Crystal record: Sr3MoS6 (C2/m)

Sr3MoS6 was built from Sr3WO6 (C2/m) by replacing O by S, then replacing W by Mo.

How was it computed?
VASP relaxed the cell in HSE06, with PBE PAW potentials (S, Sr_sv, Mo_sv), a 450 eV cutoff, Gaussian smearing of 0.1 eV, 25% exact exchange screened at 0.2 1/Å, and energies, forces and stresses corrected to twice the k-points along each axis by r2SCAN's change. A copy was also relaxed with r2SCAN (VASP), the machine-learned potential SevenNet-0 and PBEsol (VASP).

Computing times, on virtual CPUs of a shared Intel Xeon server
Method | k-points | One run
HSE06 (VASP) | 3×3×3 | 9.4 min on 16 CPUs
PBEsol (VASP) | 5×5×5 | 3.2 min on 2 CPUs
r2SCAN (VASP) | 5×5×5 | 4.1 min on 2 CPUs
SevenNet-0 | n/a | under 1 s on 1 CPU
One run is the wall time to compute the 10-atom cell from scratch, at fixed geometry with those k-points, plus any analysis of its bands, orbitals and charges, which differs between methods. Semilocal runs correct the energies, forces and stresses of HSE06 (VASP) for a coarse k-mesh, and a single run's time leaves them out.

A machine-learned potential finds that this structure, once disturbed, distorts and gains at least 99 meV per atom. The formation energy's elemental references include the S8 molecule. The HSE06 k-mesh is coarse, which can put its gap about 0.05 eV off. The density of states is a broadened average over interpolated bands, and can be 20% or more from the value at the Fermi level itself.

Where are the atoms?
The crystal is monoclinic, C2/m (No. 12), with a = 11.869 Å, b = 7.041 Å, c = 7.211 Å, β = 122.2°. Its sites are S 4i (0.2847, 0, 0.171), 8j (0.0689, 0.263, 0.347); Sr 2a (0, 0, 0), 4i (0.2415, 0, 0.716); Mo 2d (0, 1/2, 1/2).

What is known of its stability?
At 0 K, SevenNet-0 finds it unstable against strain.

What does the calculation predict?
Property | Method and value
Band gap (eV) | HSE06 gives 0.59, r2SCAN gives 0.18, PBEsol gives 0.00
Formation energy (eV/atom) | HSE06 gives −1.291, r2SCAN gives −1.468, SevenNet-0 gives −1.316, PBEsol gives −1.279
Volume per atom (Å³) | HSE06 gives 25.50, r2SCAN gives 25.65, SevenNet-0 gives 25.50, PBEsol gives 24.57
Density of states at E_F (states/eV per atom) | PBEsol gives 0.24

In HSE06 the valence edge is mainly S p.